Relaxed structures from a DFT study of interstitial H in GaN (P63mc)

They can include metastable forms and reference structures, such as a clean host or a free molecule. Learned potentials proposed many of the starting structures, and made any amorphous part.

A periodic cell (Ga36HN36, charge +1), relaxed in r2SCAN:
73
Lattice="9.5516 0 0 4.7758 8.2719 0 0 0 10.3689" pbc="T T T"
Ga 3.189 1.833 0.006
Ga 6.38 1.833 0.011
Ga 9.556 1.825 0.006
Ga 4.789 4.596 0.014
Ga 11.165 4.596 0.008
Ga 12.739 7.347 0.001
Ga 6.357 7.359 0.001
Ga 9.575 7.364 0.002
H 7.672 4.108 1.238
N 6.355 7.328 1.948
N 9.54 7.32 1.95
N 12.725 7.335 1.949
N 3.178 1.817 1.954
N 6.357 1.827 1.967
N 9.548 1.815 1.956
N 4.772 4.573 1.967
N 11.131 4.573 1.958
N 7.935 4.519 2.138
Ga 1.592 0.897 2.592
Ga 4.762 0.891 2.593
Ga 7.951 0.897 2.597
Ga 9.596 3.618 2.646
Ga 3.172 3.653 2.595
Ga 4.759 6.416 2.597
Ga 7.94 6.44 2.589
Ga 11.141 6.413 2.595
Ga 6.264 3.61 2.727
N 1.597 0.904 4.54
N 4.773 0.904 4.541
N 7.959 0.902 4.545
N 3.183 3.66 4.544
N 4.772 6.419 4.544
N 7.958 6.403 4.543
N 11.148 6.42 4.541
N 6.35 3.652 4.635
N 9.557 3.656 4.585
Ga 3.185 1.825 5.189
Ga 6.366 1.794 5.205
Ga 9.554 1.804 5.186
Ga 4.75 4.594 5.207
Ga 7.962 4.576 5.208
Ga 11.157 4.59 5.186
Ga 6.36 7.341 5.168
Ga 9.559 7.339 5.165
Ga 12.736 7.34 5.188
N 3.185 1.827 7.145
N 6.369 1.807 7.148
N 9.552 1.805 7.133
N 4.764 4.59 7.15
N 11.162 4.587 7.133
N 6.352 7.348 7.119
N 12.735 7.339 7.141
N 9.566 7.35 7.117
N 7.966 4.587 7.196
Ga 6.33 3.638 7.731
Ga 9.604 3.632 7.715
Ga 7.959 6.487 7.704
Ga 1.594 0.905 7.777
Ga 4.774 0.907 7.784
Ga 7.961 0.898 7.786
Ga 3.186 3.663 7.793
Ga 4.77 6.425 7.781
Ga 11.146 6.422 7.773
N 1.597 0.918 9.73
N 4.789 0.926 9.738
N 7.966 0.917 9.738
N 3.202 3.672 9.745
N 6.383 3.676 9.719
N 9.599 3.655 9.694
N 4.784 6.427 9.734
N 11.146 6.426 9.728
N 7.969 6.501 9.682
Ga 8.01 4.644 9.837

A periodic cell (Ga36HN36, charge +1), relaxed in HSE06:
73
Lattice="9.5516 0 0 4.7758 8.2719 0 0 0 10.3689" pbc="T T T"
Ga 3.184 1.847 0.014
Ga 6.363 1.849 0.01
Ga 4.777 4.599 0.006
Ga 7.951 4.605 0.008
Ga 11.153 4.603 0.007
Ga 6.365 7.355 0.014
Ga 9.553 7.358 0.007
Ga 12.74 7.351 0.009
H 9.671 1.714 1.223
N 3.176 1.831 1.966
N 6.377 1.833 1.961
N 4.775 4.592 1.955
N 7.966 4.587 1.959
N 11.138 4.587 1.958
N 9.552 7.35 1.956
N 6.368 7.358 1.967
N 12.737 7.357 1.961
N 9.566 1.819 2.219
Ga 4.778 0.914 2.59
Ga 3.186 3.675 2.597
Ga 6.365 3.675 2.596
Ga 9.553 3.722 2.647
Ga 4.776 6.428 2.598
Ga 7.964 6.43 2.591
Ga 11.141 6.432 2.589
Ga 1.658 0.878 2.696
Ga 7.913 0.887 2.662
N 4.781 0.917 4.54
N 3.191 3.679 4.546
N 6.368 3.68 4.545
N 4.781 6.432 4.547
N 7.968 6.438 4.54
N 11.145 6.437 4.539
N 1.608 0.913 4.627
N 7.959 0.918 4.604
N 9.556 3.681 4.594
Ga 6.353 1.849 5.184
Ga 9.556 1.84 5.217
Ga 3.212 1.851 5.194
Ga 4.779 4.597 5.189
Ga 7.948 4.608 5.179
Ga 11.163 4.608 5.18
Ga 6.375 7.327 5.194
Ga 12.738 7.333 5.184
Ga 9.556 7.355 5.188
N 3.204 1.849 7.138
N 6.341 1.85 7.13
N 4.772 4.594 7.144
N 7.934 4.611 7.127
N 11.163 4.61 7.127
N 6.366 7.326 7.138
N 12.733 7.326 7.13
N 9.549 7.352 7.146
N 9.547 1.84 7.235
Ga 1.66 0.877 7.706
Ga 7.882 0.875 7.701
Ga 9.548 3.767 7.696
Ga 4.774 0.916 7.791
Ga 3.187 3.68 7.787
Ga 6.359 3.681 7.784
Ga 4.773 6.424 7.788
Ga 7.96 6.435 7.79
Ga 11.14 6.435 7.787
N 1.614 0.91 9.693
N 4.774 0.926 9.743
N 7.924 0.904 9.684
Ga 9.538 1.859 9.665
N 3.182 3.678 9.739
N 6.371 3.68 9.736
N 9.55 3.734 9.678
N 4.778 6.441 9.74
N 7.958 6.442 9.741
N 11.147 6.439 9.739

A periodic cell (Ga36HN36, net moment 1 μB), relaxed in HSE06:
73
Lattice="9.5516 0 0 4.7758 8.2719 0 0 0 10.3689" pbc="T T T"
N 3.185 1.835 1.937
N 6.366 1.835 1.937
N 9.552 1.853 1.917
N 4.776 4.59 1.937
N 7.96 4.592 1.936
N 11.143 4.592 1.936
N 6.384 7.339 1.918
N 9.551 7.348 1.936
N 12.72 7.34 1.918
Ga 1.587 0.913 2.568
Ga 4.776 0.914 2.575
Ga 7.965 0.913 2.568
Ga 3.183 3.673 2.575
Ga 6.369 3.673 2.575
Ga 9.552 3.677 2.572
Ga 4.776 6.435 2.568
Ga 7.963 6.428 2.573
Ga 11.14 6.428 2.572
H 4.775 8.267 3.481
N 1.609 0.926 4.545
N 4.781 0.92 4.529
N 7.951 0.927 4.545
N 3.19 3.676 4.53
N 6.372 3.677 4.529
N 9.557 3.678 4.528
N 4.781 6.419 4.546
N 7.965 6.433 4.528
N 11.148 6.434 4.528
Ga 3.198 1.844 5.173
Ga 6.361 1.845 5.173
Ga 9.556 1.845 5.175
Ga 4.78 4.583 5.174
Ga 7.963 4.595 5.165
Ga 11.15 4.595 5.165
Ga 6.378 7.35 5.175
Ga 12.734 7.35 5.176
Ga 9.556 7.355 5.165
N 3.187 1.836 7.125
N 6.365 1.837 7.125
N 9.552 1.836 7.125
N 4.776 4.588 7.125
N 7.959 4.591 7.118
N 11.145 4.591 7.119
N 6.369 7.348 7.125
N 12.734 7.348 7.125
N 9.552 7.35 7.118
Ga 1.594 0.917 7.758
Ga 4.776 0.915 7.765
Ga 7.957 0.917 7.758
Ga 3.183 3.673 7.765
Ga 6.369 3.673 7.765
Ga 9.552 3.676 7.758
Ga 4.776 6.428 7.758
Ga 7.963 6.428 7.759
Ga 11.14 6.429 7.759
N 1.597 0.92 9.71
N 4.781 0.918 9.717
N 7.964 0.919 9.709
N 3.188 3.677 9.717
N 6.373 3.677 9.717
N 9.557 3.68 9.708
N 4.781 6.434 9.71
N 7.967 6.433 9.709
N 11.145 6.432 9.709
Ga 9.556 1.842 10.34
Ga 6.375 7.352 10.34
Ga 12.737 7.352 10.341
Ga 3.188 1.838 10.352
Ga 6.373 1.838 10.352
Ga 4.78 4.597 10.352
Ga 7.965 4.596 10.352
Ga 11.147 4.596 10.352
Ga 9.556 7.352 10.352

A periodic cell (Ga36HN36, charge -1), relaxed in HSE06:
73
Lattice="9.5516 0 0 4.7758 8.2719 0 0 0 10.3689" pbc="T T T"
Ga 3.179 1.833 0.019
Ga 6.383 1.832 0.019
Ga 4.78 4.609 0.018
N 9.554 1.912 1.867
N 7.958 4.591 1.937
N 11.144 4.591 1.936
N 6.437 7.313 1.868
N 9.552 7.349 1.936
N 12.669 7.312 1.871
N 3.161 1.821 1.966
N 6.394 1.819 1.965
N 4.776 4.626 1.964
Ga 1.493 0.859 2.604
Ga 4.777 0.922 2.577
Ga 8.063 0.858 2.607
Ga 3.191 3.671 2.576
Ga 6.361 3.67 2.576
Ga 9.552 3.684 2.561
Ga 7.97 6.425 2.562
Ga 11.134 6.424 2.561
Ga 4.777 6.551 2.61
H 4.775 8.268 3.274
N 4.78 0.921 4.537
N 3.19 3.675 4.537
N 6.371 3.675 4.537
N 9.556 3.673 4.523
N 7.962 6.435 4.524
N 11.149 6.435 4.524
N 1.633 0.94 4.581
N 7.925 0.941 4.587
N 4.779 6.388 4.589
Ga 3.202 1.846 5.184
Ga 6.357 1.847 5.184
Ga 9.555 1.827 5.166
Ga 4.78 4.578 5.185
Ga 7.961 4.594 5.157
Ga 11.15 4.594 5.157
Ga 6.362 7.358 5.167
Ga 9.556 7.356 5.158
Ga 12.748 7.358 5.168
N 3.195 1.841 7.141
N 6.357 1.841 7.142
N 9.552 1.836 7.126
N 4.776 4.578 7.142
N 7.954 4.588 7.113
N 11.149 4.588 7.112
N 6.37 7.347 7.126
N 12.732 7.346 7.127
N 9.551 7.356 7.114
Ga 9.552 3.679 7.745
Ga 7.965 6.427 7.746
Ga 11.138 6.426 7.747
Ga 1.597 0.917 7.753
Ga 4.776 0.917 7.783
Ga 7.955 0.917 7.753
Ga 3.185 3.672 7.782
Ga 6.367 3.672 7.783
Ga 4.775 6.424 7.753
N 1.601 0.922 9.699
N 4.781 0.921 9.734
N 7.963 0.921 9.699
N 3.19 3.676 9.733
N 6.371 3.676 9.734
N 9.556 3.692 9.687
N 4.781 6.432 9.7
N 7.978 6.426 9.688
N 11.134 6.426 9.689
Ga 9.557 1.853 10.324
Ga 6.385 7.347 10.325
Ga 12.727 7.347 10.326
Ga 7.967 4.597 10.355
Ga 11.145 4.597 10.355
Ga 9.556 7.35 10.356

A periodic cell (Ga36HN36, charge +1), relaxed in DD-RSH-CAM:
73
Lattice="9.5516 0 0 4.7758 8.2719 0 0 0 10.3689" pbc="T T T"
Ga 3.184 1.847 0.013
Ga 6.364 1.849 0.009
Ga 4.777 4.599 0.005
Ga 7.951 4.604 0.007
Ga 11.152 4.603 0.006
Ga 6.364 7.355 0.013
Ga 9.553 7.358 0.006
Ga 12.74 7.351 0.008
H 9.671 1.714 1.237
N 3.175 1.831 1.967
N 6.377 1.833 1.961
N 4.775 4.592 1.955
N 7.966 4.587 1.959
N 11.137 4.587 1.958
N 9.552 7.35 1.956
N 6.368 7.358 1.967
N 12.737 7.357 1.961
N 9.566 1.819 2.228
Ga 4.778 0.914 2.589
Ga 3.186 3.675 2.596
Ga 6.365 3.675 2.595
Ga 9.553 3.723 2.648
Ga 4.776 6.428 2.597
Ga 7.964 6.43 2.59
Ga 11.141 6.432 2.588
Ga 1.658 0.878 2.696
Ga 7.912 0.886 2.663
N 4.781 0.917 4.54
N 3.192 3.679 4.546
N 6.369 3.68 4.545
N 4.781 6.432 4.547
N 7.969 6.438 4.54
N 11.145 6.437 4.539
N 1.608 0.914 4.628
N 7.96 0.919 4.606
N 9.556 3.68 4.596
Ga 6.352 1.85 5.183
Ga 9.556 1.84 5.22
Ga 3.212 1.851 5.193
Ga 4.779 4.597 5.188
Ga 7.947 4.608 5.178
Ga 11.164 4.608 5.179
Ga 6.375 7.327 5.193
Ga 12.738 7.333 5.183
Ga 9.556 7.355 5.187
N 3.204 1.849 7.138
N 6.341 1.85 7.13
N 4.772 4.594 7.144
N 7.934 4.611 7.126
N 11.163 4.61 7.126
N 6.366 7.326 7.138
N 12.733 7.325 7.13
N 9.549 7.352 7.146
N 9.546 1.84 7.241
Ga 1.661 0.877 7.705
Ga 7.881 0.875 7.7
Ga 9.549 3.768 7.695
Ga 4.774 0.917 7.79
Ga 3.187 3.68 7.786
Ga 6.359 3.68 7.783
Ga 4.773 6.425 7.787
Ga 7.959 6.435 7.789
Ga 11.14 6.435 7.786
N 1.614 0.911 9.692
N 4.775 0.927 9.743
N 7.924 0.904 9.683
Ga 9.538 1.859 9.664
N 3.183 3.678 9.739
N 6.372 3.68 9.736
N 9.55 3.733 9.677
N 4.778 6.441 9.74
N 7.958 6.442 9.741
N 11.147 6.439 9.739

A periodic cell (Ga36HN36, net moment 1 μB), relaxed in DD-RSH-CAM:
73
Lattice="9.5516 0 0 4.7758 8.2719 0 0 0 10.3689" pbc="T T T"
N 3.185 1.835 1.937
N 6.366 1.835 1.936
N 9.551 1.852 1.919
N 4.775 4.589 1.937
N 7.96 4.592 1.936
N 11.143 4.592 1.937
N 6.383 7.34 1.919
N 9.551 7.348 1.936
N 12.72 7.34 1.919
Ga 1.588 0.913 2.567
Ga 4.776 0.914 2.574
Ga 7.963 0.914 2.567
Ga 3.183 3.673 2.575
Ga 6.369 3.673 2.574
Ga 9.552 3.676 2.572
Ga 4.776 6.433 2.567
Ga 7.963 6.428 2.572
Ga 11.141 6.428 2.572
H 4.775 8.267 3.489
N 1.608 0.926 4.545
N 4.781 0.92 4.529
N 7.953 0.926 4.545
N 3.19 3.676 4.53
N 6.372 3.677 4.529
N 9.557 3.678 4.528
N 4.781 6.421 4.546
N 7.966 6.433 4.528
N 11.148 6.434 4.528
Ga 3.198 1.843 5.172
Ga 6.362 1.844 5.172
Ga 9.556 1.846 5.175
Ga 4.78 4.584 5.173
Ga 7.963 4.595 5.164
Ga 11.15 4.595 5.165
Ga 6.379 7.35 5.176
Ga 12.733 7.349 5.176
Ga 9.556 7.355 5.165
N 3.187 1.836 7.125
N 6.364 1.836 7.125
N 9.551 1.835 7.125
N 4.776 4.588 7.125
N 7.959 4.591 7.118
N 11.145 4.591 7.119
N 6.369 7.348 7.126
N 12.734 7.348 7.126
N 9.551 7.35 7.119
Ga 1.595 0.917 7.758
Ga 4.776 0.915 7.764
Ga 7.957 0.917 7.758
Ga 3.183 3.673 7.764
Ga 6.369 3.673 7.764
Ga 9.552 3.676 7.758
Ga 4.776 6.428 7.758
Ga 7.963 6.428 7.759
Ga 11.14 6.429 7.759
N 1.597 0.92 9.71
N 4.781 0.918 9.717
N 7.965 0.92 9.71
N 3.188 3.677 9.717
N 6.374 3.677 9.717
N 9.557 3.68 9.709
N 4.781 6.434 9.71
N 7.967 6.433 9.71
N 11.146 6.432 9.71
Ga 9.556 1.842 10.34
Ga 6.375 7.352 10.34
Ga 12.737 7.352 10.341
Ga 3.188 1.838 10.351
Ga 6.373 1.838 10.351
Ga 4.78 4.597 10.351
Ga 7.965 4.596 10.351
Ga 11.147 4.596 10.351
Ga 9.556 7.352 10.351

A periodic cell (Ga36HN36, charge -1), relaxed in DD-RSH-CAM:
73
Lattice="9.5516 0 0 4.7758 8.2719 0 0 0 10.3689" pbc="T T T"
Ga 3.179 1.833 0.019
Ga 6.383 1.832 0.018
Ga 4.78 4.609 0.018
N 9.554 1.912 1.868
N 7.958 4.591 1.937
N 11.144 4.591 1.936
N 6.436 7.314 1.869
N 9.552 7.349 1.937
N 12.669 7.312 1.872
N 3.16 1.82 1.966
N 6.395 1.818 1.965
N 4.775 4.626 1.965
Ga 1.492 0.858 2.603
Ga 4.777 0.922 2.576
Ga 8.063 0.858 2.607
Ga 3.191 3.671 2.576
Ga 6.361 3.67 2.576
Ga 9.552 3.684 2.56
Ga 7.969 6.425 2.561
Ga 11.134 6.424 2.56
Ga 4.777 6.551 2.609
H 4.775 8.268 3.274
N 4.78 0.921 4.538
N 3.19 3.675 4.537
N 6.371 3.676 4.537
N 9.556 3.673 4.524
N 7.962 6.436 4.524
N 11.15 6.435 4.524
N 1.632 0.939 4.581
N 7.926 0.94 4.587
N 4.779 6.389 4.589
Ga 3.201 1.846 5.183
Ga 6.358 1.846 5.183
Ga 9.555 1.827 5.167
Ga 4.78 4.578 5.184
Ga 7.961 4.594 5.156
Ga 11.15 4.593 5.157
Ga 6.362 7.357 5.167
Ga 9.556 7.356 5.158
Ga 12.747 7.358 5.169
N 3.194 1.84 7.141
N 6.356 1.84 7.142
N 9.552 1.836 7.127
N 4.776 4.578 7.142
N 7.953 4.588 7.113
N 11.149 4.588 7.113
N 6.37 7.347 7.127
N 12.732 7.346 7.128
N 9.551 7.355 7.114
Ga 9.552 3.679 7.745
Ga 7.965 6.426 7.746
Ga 11.138 6.426 7.747
Ga 1.597 0.918 7.753
Ga 4.776 0.917 7.782
Ga 7.955 0.917 7.752
Ga 3.185 3.672 7.782
Ga 6.366 3.672 7.782
Ga 4.775 6.424 7.753
N 1.601 0.922 9.699
N 4.781 0.921 9.734
N 7.963 0.921 9.7
N 3.191 3.676 9.734
N 6.371 3.676 9.734
N 9.556 3.692 9.687
N 4.781 6.433 9.7
N 7.978 6.426 9.688
N 11.135 6.426 9.689
Ga 9.557 1.853 10.324
Ga 6.386 7.347 10.325
Ga 12.727 7.347 10.326
Ga 7.967 4.597 10.355
Ga 11.145 4.597 10.354
Ga 9.556 7.35 10.355
